Relaxed structures: SnGeS4

The amount of Al in a sheet of SnGeS4 was varied, by putting it in place of one Ge atom in cells of 36 and 24 atoms. In each cell the atoms and the in-plane lattice relaxed.

Al substituting for Ge in a sheet of SnGeS4, 16.7% Al, spin-polarized, relaxed in PBEsol (GPAW):
36
Lattice="-6.1052 10.5059 0 -6.1052 -10.5059 0 0 0 15.922" pbc="T T F"
S -7.228 -5.261 6.506
S -7.227 -1.761 6.493
S -1.123 -1.743 6.506
S -10.096 -0.027 6.543
S -7.218 1.751 6.496
S -1.13 1.751 6.5
S -10.096 3.529 6.543
S -7.227 5.263 6.493
S -10.087 -3.51 6.551
S -3.982 -3.494 6.551
S -3.987 -0.002 6.55
S -3.987 3.504 6.55
Sn -6.08 -7.015 7.964
Sn -6.105 -3.502 7.961
Ge -9.158 -1.721 7.961
Ge -3.053 -1.75 7.961
Sn -12.185 0.011 7.964
Sn -6.131 0.011 7.958
Al -9.158 1.751 7.961
Ge -3.053 1.751 7.961
Sn -6.131 3.491 7.958
Ge -9.158 5.223 7.961
Ge -3.053 5.252 7.961
Sn -6.105 7.004 7.961
S -4.983 -5.243 9.429
S -8.228 -3.51 9.371
S -2.123 -3.494 9.371
S -11.088 -1.761 9.429
S -4.983 -1.743 9.416
S -8.22 -0.027 9.379
S -2.118 -0.002 9.372
S -11.097 1.751 9.426
S -4.975 1.751 9.422
S -8.22 3.529 9.379
S -2.118 3.504 9.372
S -4.983 5.245 9.416

Al substituting for Ge in a sheet of SnGeS4, 25% Al, spin-polarized, relaxed in PBEsol (GPAW):
24
Lattice="-6.1179 6.9439 0 -6.1179 -6.9439 0 0 0 15.922" pbc="T T F"
S -7.249 -5.208 6.479
S -4.008 -3.449 6.537
S -7.251 -1.745 6.487
S -10.126 -0.023 6.537
S -7.24 1.736 6.489
S -7.251 5.217 6.487
S -4 0.003 6.553
S -4 3.469 6.553
Sn -6.097 -3.48 7.96
Ge -3.059 -1.764 7.961
Ge -9.177 -1.708 7.961
Sn -12.215 0.008 7.96
Sn -6.138 0.008 7.962
Al -9.177 1.736 7.961
Ge -3.059 1.736 7.961
Sn -6.138 3.464 7.962
S -4.996 -5.208 9.433
S -8.236 -3.475 9.369
S -4.984 -1.727 9.435
S -8.228 -0.023 9.385
S -2.118 0.003 9.369
S -4.987 1.736 9.443
S -8.228 3.495 9.385
S -4.984 5.199 9.435
